Relaxed structures: Sn4S5Se2Te

In Sn4S5Se2Te, every Sn atom was replaced by Ge or Hf. Each began in the structure of Sn4S5Se2Te, and the atoms and the lattice relaxed within its symmetry.

Sn4S5Se2Te (Cm), relaxed in PBEsol (VASP):
{"group": "Cm", "cell": {"a": 12.902, "b": 7.534, "c": 7.503, "beta": 124.06}, "sites": [["S", "2a", 0.3683, 0.5, 0.6028], ["S", "2a", 0.3708, 0.5, 0.1247], ["S", "2a", 0.3835, 0, 0.1422], ["S", "4b", 0.1312, 0.2594, 0.1275], ["Se", "4b", 0.127, 0.2434, 0.6216], ["Sn", "2a", 0.1268, 0.5, 0.3689], ["Sn", "2a", 0.1297, 0.5, 0.8817], ["Sn", "4b", 0.3724, 0.2543, 0.3684], ["Te", "2a", 0.3597, 0, 0.6446]]}

Sn4S5Se2Te (Cm), relaxed in PBE (SIESTA):
{"group": "Cm", "cell": {"a": 13.226, "b": 7.733, "c": 7.7, "beta": 123.97}, "sites": [["S", "2a", 0.3666, 0.5, 0.5981], ["S", "2a", 0.3698, 0.5, 0.1262], ["S", "2a", 0.3849, 0, 0.1465], ["S", "4b", 0.1325, 0.2622, 0.1292], ["Se", "4b", 0.1256, 0.2467, 0.6206], ["Sn", "2a", 0.1266, 0.5, 0.369], ["Sn", "2a", 0.13, 0.5, 0.8832], ["Sn", "4b", 0.3721, 0.2549, 0.368], ["Te", "2a", 0.3619, 0, 0.6413]]}

Ge4S5Se2Te (Cm), relaxed in PBEsol (VASP):
{"group": "Cm", "cell": {"a": 11.81, "b": 7.106, "c": 7.172, "beta": 123.4}, "sites": [["Ge", "2a", 0.1284, 0.5, 0.3699], ["Ge", "2a", 0.1353, 0.5, 0.9005], ["Ge", "4b", 0.3695, 0.2591, 0.3589], ["S", "2a", 0.3695, 0.5, 0.5978], ["S", "2a", 0.3772, 0.5, 0.1275], ["S", "2a", 0.3843, 0, 0.1445], ["S", "4b", 0.1275, 0.2594, 0.1275], ["Se", "4b", 0.1336, 0.2417, 0.6259], ["Te", "2a", 0.3438, 0, 0.6352]]}

Ge4S5Se2Te (Cm), relaxed in PBE (SIESTA):
{"group": "Cm", "cell": {"a": 12.013, "b": 7.335, "c": 7.452, "beta": 123.01}, "sites": [["Ge", "2a", 0.129, 0.5, 0.3685], ["Ge", "2a", 0.1363, 0.5, 0.9086], ["Ge", "4b", 0.3693, 0.2608, 0.3577], ["S", "2a", 0.3684, 0.5, 0.5911], ["S", "2a", 0.3784, 0.5, 0.1322], ["S", "2a", 0.3865, 0, 0.151], ["S", "4b", 0.1274, 0.2626, 0.1302], ["Se", "4b", 0.1352, 0.2454, 0.6222], ["Te", "2a", 0.3377, 0, 0.6283]]}

Hf4S5Se2Te (Cm), relaxed in PBEsol (VASP):
{"group": "Cm", "cell": {"a": 12.703, "b": 7.381, "c": 7.348, "beta": 124.16}, "sites": [["Hf", "2a", 0.1255, 0.5, 0.3679], ["Hf", "2a", 0.1322, 0.5, 0.8836], ["Hf", "4b", 0.3724, 0.2556, 0.3638], ["S", "2a", 0.367, 0.5, 0.6009], ["S", "2a", 0.3716, 0.5, 0.1232], ["S", "2a", 0.3844, 0, 0.147], ["S", "4b", 0.1319, 0.2596, 0.1289], ["Se", "4b", 0.1252, 0.245, 0.6237], ["Te", "2a", 0.3602, 0, 0.6449]]}

Hf4S5Se2Te (Cm), relaxed in PBE (SIESTA):
{"group": "Cm", "cell": {"a": 12.946, "b": 7.523, "c": 7.497, "beta": 124.12}, "sites": [["Hf", "2a", 0.1259, 0.5, 0.367], ["Hf", "2a", 0.1325, 0.5, 0.8844], ["Hf", "4b", 0.3719, 0.2559, 0.3632], ["S", "2a", 0.3652, 0.5, 0.5956], ["S", "2a", 0.3702, 0.5, 0.125], ["S", "2a", 0.3861, 0, 0.1527], ["S", "4b", 0.1333, 0.2627, 0.1305], ["Se", "4b", 0.1236, 0.2482, 0.6225], ["Te", "2a", 0.3623, 0, 0.643]]}

Ge4S5Se2Te (Cm), held on the lattice of Sn4S5Se2Te, relaxed in PBEsol (VASP):
{"group": "Cm", "cell": {"a": 12.902, "b": 7.534, "c": 7.503, "beta": 124.06}, "sites": [["Ge", "2a", 0.1237, 0.5, 0.3699], ["Ge", "2a", 0.1377, 0.5, 0.9034], ["Ge", "4b", 0.3681, 0.2627, 0.3646], ["S", "2a", 0.3587, 0.5, 0.579], ["S", "2a", 0.3662, 0.5, 0.1337], ["S", "2a", 0.3941, 0, 0.1607], ["S", "4b", 0.1377, 0.2745, 0.1333], ["Se", "4b", 0.1234, 0.2569, 0.6149], ["Te", "2a", 0.3613, 0, 0.6277]]}

Ge4S5Se2Te (Cm), held on the lattice of Sn4S5Se2Te, relaxed in PBE (SIESTA):
{"group": "Cm", "cell": {"a": 13.227, "b": 7.734, "c": 7.7, "beta": 123.97}, "sites": [["Ge", "2a", 0.1237, 0.5, 0.3712], ["Ge", "2a", 0.1382, 0.5, 0.9077], ["Ge", "4b", 0.3675, 0.2634, 0.3638], ["S", "2a", 0.3584, 0.5, 0.5773], ["S", "2a", 0.365, 0.5, 0.133], ["S", "2a", 0.3944, 0, 0.1619], ["S", "4b", 0.1381, 0.2752, 0.135], ["Se", "4b", 0.1232, 0.2574, 0.6122], ["Te", "2a", 0.3628, 0, 0.6268]]}
